Relaxed structures: YN

Films of YN with (001) faces were cut to different thicknesses. Each has the bulk's composition, and bare surfaces. The in-plane lattice was held at the bulk's, and all atoms relaxed.

The (001) surface of YN (Fm-3m), 7.4 Å film, relaxed in r2SCAN (VASP):
6
Lattice="3.4622 0 0 0 3.4622 0 0 0 17.9044" pbc="T T F"
N 0 0 6.597
Y 1.731 1.731 6.565
Y 0 0 8.952
N 1.731 1.731 8.952
N 0 0 11.307
Y 1.731 1.731 11.34

The (001) surface of YN (Fm-3m), 12.3 Å film, relaxed in r2SCAN (VASP):
10
Lattice="3.4622 0 0 0 3.4622 0 0 0 22.8088" pbc="T T F"
N 0 0 6.61
Y 1.731 1.731 6.567
N 1.731 1.731 8.936
Y 0 0 8.954
N 0 0 11.404
Y 1.731 1.731 11.404
Y 0 0 13.855
N 1.731 1.731 13.873
N 0 0 16.198
Y 1.731 1.731 16.242

The (001) surface of YN (Fm-3m), 17.2 Å film, relaxed in r2SCAN (VASP):
14
Lattice="3.4622 0 0 0 3.4622 0 0 0 27.7132" pbc="T T F"
N 0 0 6.615
Y 1.731 1.731 6.571
N 1.731 1.731 8.939
Y 0 0 8.958
N 0 0 11.416
Y 1.731 1.731 11.41
Y 0 0 13.857
N 1.731 1.731 13.857
N 0 0 16.298
Y 1.731 1.731 16.303
Y 0 0 18.755
N 1.731 1.731 18.774
N 0 0 21.098
Y 1.731 1.731 21.142

The (001) surface of YN (Fm-3m), 17.2 Å film, relaxed in PBE (VASP):
14
Lattice="3.4679 0 0 0 3.4679 0 0 0 27.7132" pbc="T T F"
N 0 0 6.603
Y 1.734 1.734 6.564
Y 0 0 8.95
N 1.734 1.734 8.929
N 0 0 11.411
Y 1.734 1.734 11.406
Y 0 0 13.857
N 1.734 1.734 13.857
N 0 0 16.302
Y 1.734 1.734 16.307
Y 0 0 18.763
N 1.734 1.734 18.784
N 0 0 21.11
Y 1.734 1.734 21.149

The (001) surface of YN (Fm-3m), 22.1 Å film, relaxed in r2SCAN (VASP):
18
Lattice="3.4622 0 0 0 3.4622 0 0 0 32.6176" pbc="T T F"
N 0 0 6.617
Y 1.731 1.731 6.573
N 1.731 1.731 8.94
Y 0 0 8.959
N 0 0 11.418
Y 1.731 1.731 11.411
Y 0 0 13.859
N 1.731 1.731 13.858
N 0 0 16.309
Y 1.731 1.731 16.309
Y 0 0 18.758
N 1.731 1.731 18.76
N 0 0 21.2
Y 1.731 1.731 21.206
Y 0 0 23.658
N 1.731 1.731 23.678
N 0 0 26.001
Y 1.731 1.731 26.045

The (001) surface of YN (Fm-3m), 22.1 Å film, relaxed in PBE (VASP):
18
Lattice="3.4679 0 0 0 3.4679 0 0 0 32.6176" pbc="T T F"
N 0 0 6.603
Y 1.734 1.734 6.563
Y 0 0 8.95
N 1.734 1.734 8.928
N 0 0 11.411
Y 1.734 1.734 11.406
Y 0 0 13.857
N 1.734 1.734 13.855
N 0 0 16.309
Y 1.734 1.734 16.309
Y 0 0 18.761
N 1.734 1.734 18.763
N 0 0 21.206
Y 1.734 1.734 21.212
Y 0 0 23.668
N 1.734 1.734 23.689
N 0 0 26.015
Y 1.734 1.734 26.054
